Nb2MoCu (Fm-3m)

Nb2MoCu was built from Ta2MoCu (Fm-3m; itself made from Ta2MoRu by substitution) by replacing Ta by Nb.

We optimised the atoms and lattice with plane-wave PBE in VASP, keeping the symmetry. For comparison we relaxed it with the machine-learned potential SevenNet-0.

Computing times, on virtual CPUs of a shared server
Method | k-points | One run
PBE (VASP) | 11×11×11 | not given
r2SCAN (GPAW) | 11×11×11 | 95 s on 2 CPUs
SevenNet-0 | n/a | under 1 s on 1 CPU
One run is the wall time to compute the 4-atom cell from scratch, at fixed geometry with those k-points, plus any analysis of its bands, orbitals and charges, which differs between methods.

The plasma energy is the unscreened one, from the bands' slopes on the Fermi surface, which was sampled on a fine grid of its own, and not on the k-mesh. It is not the plasmon's energy, which is shifted by transitions between bands. Among metals that have been measured, Drude fits to optical data mostly come within 10% of such values for simple and noble metals. They are up to about 40% lower for transition metals and their compounds, and lower still for strongly correlated ones. The product ρλ of resistivity and mean free path follows from the Fermi surface alone, which was sampled on a fine grid of its own, and not on the k-mesh. It assumes one mean free path λ for all electrons, and gives neither ρ nor λ by itself. The smaller it is, the less resistivity a thin film's or wire's surfaces add. As a guide to real films it is rough: among metals that have been measured, fits to resistivity against thickness match it for some, and are larger for most, at times tenfold.

The crystal is cubic (Fm-3m). Its primitive cell in fractional coordinates:
a, b, c = 4.514, 4.514, 4.514 Å; α, β, γ = 60°, 60°, 60°
Cu 0 0 0
Mo 0.5 0.5 0.5
Nb 0.25 0.25 0.25
Nb 0.75 0.75 0.75

Property | PBE | SevenNet-0
Formation energy (eV/atom) | 0.105 | 0.053
Volume per atom (Å³) | 16.26 | 16.11
Drude plasma energy (mean over directions), in eV | 5.20 | n/a
Resistivity times mean free path, ρλ (mean over directions), in 10⁻¹⁶ Ω m² | 7.75 | n/a

It has no band gap in PBE, and the states at the Fermi level are mainly Nb d and Mo d.

At 0 K, PBE finds no imaginary vibration at the zone centre. In PBE it is unstable against its elements.